Relaxed structures: MgIr4

Films of MgIr4 with (110) faces were cut to different thicknesses. Each has the bulk's composition, and bare surfaces. Indices refer to the conventional cell of the ordered crystal (I4/m). On the cubic axes of the simpler crystal in which Mg and Ir aren't told apart, (110) is of the type {210}. The in-plane lattice was held at the bulk's, and all atoms relaxed.

MgIr4 (I4/m), relaxed in PBEsol:
{"group": "I4/m", "cell": {"a": 6.088, "c": 3.846}, "sites": [["Ir", "8h", 0.1017, 0.6928, 0.5], ["Mg", "2a", 0, 0, 0]]}

MgIr4 (I4/m), relaxed in r2SCAN+rVV10:
{"group": "I4/m", "cell": {"a": 6.088, "c": 3.853}, "sites": [["Ir", "8h", 0.1016, 0.6929, 0.5], ["Mg", "2a", 0, 0, 0]]}

The (110) surface of MgIr4 (I4/m), 4.3 Å film, relaxed in r2SCAN:
5
Lattice="3.8641 0 0 -1.9321 4.3182 0 0 0 16.5201" pbc="T T F"
Ir 0 1.305 7.02
Ir 1.932 3.013 7.02
Mg 1.932 0 8.26
Ir 0 1.305 9.5
Ir 1.932 3.013 9.5

The (110) surface of MgIr4 (I4/m), 4.3 Å film, relaxed in PBEsol:
5
Lattice="3.8456 0 0 -1.9228 4.3046 0 0 0 16.5201" pbc="T T F"
Ir 0 1.31 7.024
Ir 1.923 2.994 7.025
Mg 1.923 0 8.26
Ir 0 1.31 9.496
Ir 1.923 2.994 9.496

The (110) surface of MgIr4 (I4/m), 4.3 Å film, relaxed in r2SCAN+rVV10:
5
Lattice="3.8526 0 0 -1.9263 4.3046 0 0 0 16.5201" pbc="T T F"
Ir 0 1.301 7.021
Ir 1.926 3.004 7.021
Mg 1.926 0 8.26
Ir 0 1.301 9.499
Ir 1.926 3.004 9.499

The (110) surface of MgIr4 (I4/m), 8.6 Å film, relaxed in r2SCAN:
10
Lattice="3.8641 0 0 -1.9321 4.3182 0 0 0 20.8248" pbc="T T F"
Ir 1.932 3.565 6.756
Ir 0 1.782 7.26
Mg 1.932 0.083 8.239
Ir 1.932 2.551 9.1
Ir 0 0.907 10.095
Ir 0 3.411 10.729
Ir 1.932 1.767 11.725
Mg 1.932 4.236 12.586
Ir 0 2.536 13.565
Ir 1.932 0.753 14.069

The (110) surface of MgIr4 (I4/m), 8.6 Å film, relaxed in PBEsol:
10
Lattice="3.8456 0 0 -1.9228 4.3046 0 0 0 20.8248" pbc="T T F"
Ir 1.923 3.54 6.763
Ir 0 1.775 7.283
Mg 1.923 0.082 8.239
Ir 1.923 2.545 9.115
Ir 0 0.899 10.088
Ir 0 3.405 10.737
Ir 1.923 1.759 11.709
Mg 1.923 4.223 12.586
Ir 0 2.529 13.541
Ir 1.923 0.765 14.062

The (110) surface of MgIr4 (I4/m), 8.6 Å film, relaxed in r2SCAN+rVV10:
10
Lattice="3.8526 0 0 -1.9263 4.3046 0 0 0 20.8248" pbc="T T F"
Ir 1.926 3.553 6.761
Ir 0 1.776 7.271
Mg 1.926 0.081 8.244
Ir 1.926 2.544 9.105
Ir 0 0.902 10.092
Ir 0 3.402 10.732
Ir 1.926 1.761 11.72
Mg 1.926 4.224 12.581
Ir 0 2.529 13.554
Ir 1.926 0.752 14.064

The (110) surface of MgIr4 (I4/m), 12.9 Å film, relaxed in r2SCAN:
15
Lattice="3.8641 0 0 -1.9321 4.3182 0 0 0 25.1294" pbc="T T F"
Ir 1.932 3.558 6.762
Ir 0 1.775 7.268
Mg 1.932 0.075 8.233
Ir 1.932 2.549 9.099
Ir 0 0.889 10.042
Ir 0 3.399 10.763
Ir 1.932 1.754 11.674
Mg 0 0 12.565
Ir 0 2.564 13.455
Ir 1.932 0.919 14.366
Ir 1.932 3.429 15.087
Ir 0 1.769 16.03
Mg 0 4.243 16.896
Ir 1.932 2.544 17.861
Ir 0 0.76 18.368

The (110) surface of MgIr4 (I4/m), 12.9 Å film, relaxed in PBEsol:
15
Lattice="3.8456 0 0 -1.9228 4.3046 0 0 0 25.1294" pbc="T T F"
Ir 1.923 3.534 6.774
Ir 0 1.77 7.294
Mg 1.923 0.075 8.24
Ir 1.923 2.543 9.117
Ir 0 0.885 10.046
Ir 0 3.395 10.772
Ir 1.923 1.749 11.677
Mg 0 0 12.565
Ir 0 2.556 13.452
Ir 1.923 0.909 14.357
Ir 1.923 3.42 15.083
Ir 0 1.761 16.012
Mg 0 4.23 16.889
Ir 1.923 2.535 17.836
Ir 0 0.771 18.355

The (110) surface of MgIr4 (I4/m), 12.9 Å film, relaxed in r2SCAN+rVV10:
15
Lattice="3.8526 0 0 -1.9263 4.3046 0 0 0 25.1294" pbc="T T F"
Ir 1.926 3.545 6.772
Ir 0 1.768 7.284
Mg 1.926 0.073 8.244
Ir 1.926 2.541 9.11
Ir 0 0.884 10.047
Ir 0 3.391 10.771
Ir 1.926 1.747 11.679
Mg 0 0 12.565
Ir 0 2.558 13.45
Ir 1.926 0.914 14.358
Ir 1.926 3.421 15.083
Ir 0 1.763 16.02
Mg 0 4.232 16.885
Ir 1.926 2.537 17.845
Ir 0 0.759 18.357

The (110) surface of MgIr4 (I4/m), 17.2 Å film, relaxed in r2SCAN:
20
Lattice="3.8641 0 0 -1.9321 4.3182 0 0 0 29.434" pbc="T T F"
Ir 1.932 3.558 6.753
Ir 0 1.778 7.258
Mg 1.932 0.075 8.226
Ir 1.932 2.549 9.093
Ir 0 0.882 10.035
Ir 0 3.393 10.755
Ir 1.932 1.752 11.671
Mg 1.932 4.305 12.553
Ir 0 2.551 13.452
Ir 1.932 0.886 14.325
Ir 1.932 3.432 15.109
Ir 0 1.767 15.982
Mg 1.932 0.014 16.881
Ir 1.932 2.566 17.763
Ir 0 0.925 18.679
Ir 0 3.436 19.399
Ir 1.932 1.769 20.341
Mg 1.932 4.243 21.208
Ir 0 2.54 22.176
Ir 1.932 0.76 22.681

The (110) surface of MgIr4 (I4/m), 17.2 Å film, relaxed in PBEsol:
20
Lattice="3.8456 0 0 -1.9228 4.3046 0 0 0 29.434" pbc="T T F"
Ir 1.923 3.532 6.773
Ir 0 1.773 7.291
Mg 1.923 0.076 8.24
Ir 1.923 2.545 9.119
Ir 0 0.878 10.046
Ir 0 3.39 10.771
Ir 1.923 1.746 11.681
Mg 1.923 4.293 12.561
Ir 0 2.545 13.453
Ir 1.923 0.882 14.326
Ir 1.923 3.423 15.108
Ir 0 1.759 15.981
Mg 1.923 0.012 16.873
Ir 1.923 2.558 17.753
Ir 0 0.915 18.663
Ir 0 3.427 19.388
Ir 1.923 1.76 20.315
Mg 1.923 4.229 21.194
Ir 0 2.532 22.143
Ir 1.923 0.772 22.661

The (110) surface of MgIr4 (I4/m), 17.2 Å film, relaxed in r2SCAN+rVV10:
20
Lattice="3.8526 0 0 -1.9263 4.3046 0 0 0 29.434" pbc="T T F"
Ir 1.926 3.545 6.77
Ir 0 1.771 7.281
Mg 1.926 0.073 8.244
Ir 1.926 2.541 9.11
Ir 0 0.877 10.047
Ir 0 3.385 10.77
Ir 1.926 1.744 11.682
Mg 1.926 4.291 12.559
Ir 0 2.545 13.453
Ir 1.926 0.882 14.325
Ir 1.926 3.423 15.109
Ir 0 1.76 15.981
Mg 1.926 0.014 16.875
Ir 1.926 2.56 17.752
Ir 0 0.92 18.664
Ir 0 3.428 19.388
Ir 1.926 1.763 20.324
Mg 1.926 4.232 21.19
Ir 0 2.534 22.153
Ir 1.926 0.76 22.664
